Relaxed structures: NaMgSO4F

One point defect at a time was put into NaMgSO4F: S vacancy; Mg-on-S antisite. The perfect cell has 32 atoms. Its lattice was held, and the atoms relaxed.

A neutral S vacancy in NaMgSO4F (C2/c), 32-atom cell, spin-polarized, relaxed in r2SCAN (VASP):
31
Lattice="-6.6044 0 0.0174 0.4417 -4.272 6.4087 0.4417 4.272 6.4087" pbc="T T T"
F -0.66 -0.684 1.601
O -3.303 -0.692 2.57
Mg -1.45 -0.045 3.197
O -6.005 0.826 3.931
O -1.174 -1.927 4.087
O -4.583 2.302 4.218
S -2.145 -2.779 4.813
Na -5.448 -1.354 4.822
F -2.145 0.626 4.813
Na -2.145 2.787 4.813
O 0.293 2.302 5.408
O -3.117 -1.927 5.539
O -4.891 0.826 5.713
O -1.438 -3.657 5.768
Mg -2.841 -0.045 6.429
O -0.988 -0.692 7.056
O -4.237 3.666 7.053
O -2.6 1.897 7.241
O -5.905 -2.377 7.367
Na -0.147 1.426 7.764
F -3.631 -0.684 8.025
S -3.564 2.746 7.984
S -0.286 -1.526 8.051
Na -3.702 -2.846 8.27
O -4.549 1.895 8.685
O -1.249 -2.375 8.794
O 0.388 -0.606 8.982
Mg -4.337 0.01 9.646
O -2.412 0.615 10.266
F -5.006 0.759 11.23
Mg -5.675 0.01 12.815

A neutral S vacancy in NaMgSO4F (C2/c), 32-atom cell, spin-polarized, relaxed in PBEsol (VASP):
31
Lattice="-6.6466 0 0.0172 0.4447 -4.2924 6.4466 0.4447 4.2924 6.4466" pbc="T T T"
F -0.667 -0.688 1.607
O -3.324 -0.697 2.579
Mg -1.465 -0.048 3.211
O -6.082 0.849 3.996
O -1.183 -1.93 4.108
O -4.641 2.304 4.225
S -2.159 -2.786 4.841
F -2.159 0.625 4.841
Na -2.159 2.799 4.841
Na -5.482 -1.349 4.85
O 0.323 2.304 5.458
O -3.135 -1.93 5.575
O -4.883 0.849 5.704
O -1.444 -3.67 5.8
Mg -2.853 -0.048 6.472
O -0.994 -0.697 7.104
O -4.273 3.679 7.094
O -2.62 1.902 7.277
O -5.943 -2.395 7.407
Na -0.126 1.429 7.795
S -3.589 2.754 8.028
S -0.284 -1.539 8.102
F -3.651 -0.688 8.075
Na -3.747 -2.864 8.334
O -4.576 1.898 8.74
O -1.253 -2.391 8.852
O 0.399 -0.614 9.036
Mg -4.358 0.013 9.706
O -2.429 0.623 10.329
F -5.037 0.765 11.297
Mg -5.717 0.013 12.887

A neutral Mg-on-S antisite in NaMgSO4F (C2/c), 32-atom cell, spin-polarized, relaxed in r2SCAN (VASP):
32
Lattice="-6.6044 0 0.0174 0.4417 -4.272 6.4087 0.4417 4.272 6.4087" pbc="T T T"
F -0.816 -0.701 1.354
Na -4.504 1.342 2.198
O -3.291 -0.68 2.568
Mg -1.388 0.061 2.995
O -6.111 0.369 3.51
O -1.128 -1.868 4.007
Na -4.888 -1.311 4.366
O -5.179 2.369 4.5
S -2.066 -2.712 4.78
F -1.898 0.708 4.875
Na -2.211 2.921 5.009
O 0.276 2.686 5.278
Mg 0.115 0.724 5.352
O -3.008 -1.856 5.511
O -1.353 -3.568 5.726
O -4.747 0.317 6.067
Mg -6.07 -4.146 6.34
Mg -2.891 -0.09 6.531
O -0.877 -0.492 6.975
O -4.185 3.684 7.007
O -2.562 1.907 7.244
O -5.869 -2.273 7.276
S -0.224 -1.428 7.972
S -3.541 2.764 7.951
F -3.459 -0.83 8.232
Na -0.331 1.521 8.344
O -4.526 1.91 8.644
O -1.236 -2.246 8.651
O 0.448 -0.544 8.931
Mg -4.323 0.044 9.65
O -2.359 0.668 10.251
F -4.908 0.906 11.193

A neutral Mg-on-S antisite in NaMgSO4F (C2/c), 32-atom cell, spin-polarized, relaxed in PBEsol (VASP):
32
Lattice="-6.6466 0 0.0172 0.4447 -4.2924 6.4466 0.4447 4.2924 6.4466" pbc="T T T"
F -0.818 -0.672 1.349
Na -4.601 1.347 2.26
O -3.299 -0.632 2.55
Mg -1.379 0.071 3.016
O -6.17 0.36 3.567
O -1.132 -1.878 4.009
Na -4.883 -1.29 4.408
O -5.304 2.266 4.646
S -2.072 -2.733 4.782
F -1.918 0.683 4.924
Na -2.21 2.91 4.984
Mg 0.095 0.596 5.434
O 0.259 2.638 5.38
O -3.009 -1.889 5.547
O -1.344 -3.621 5.704
O -4.795 0.328 6.122
Mg -6.107 -4.141 6.368
Mg -2.969 -0.092 6.563
O -4.204 3.736 7.013
O -0.907 -0.485 7.064
O -5.929 -2.284 7.309
O -2.573 1.943 7.273
S -0.221 -1.427 8.042
S -3.548 2.824 7.968
F -3.453 -0.869 8.301
Na -0.298 1.551 8.352
O -4.551 1.984 8.682
O -1.224 -2.237 8.759
O 0.501 -0.553 8.995
Mg -4.307 0.181 9.593
O -2.376 0.679 10.276
F -4.926 0.864 11.22
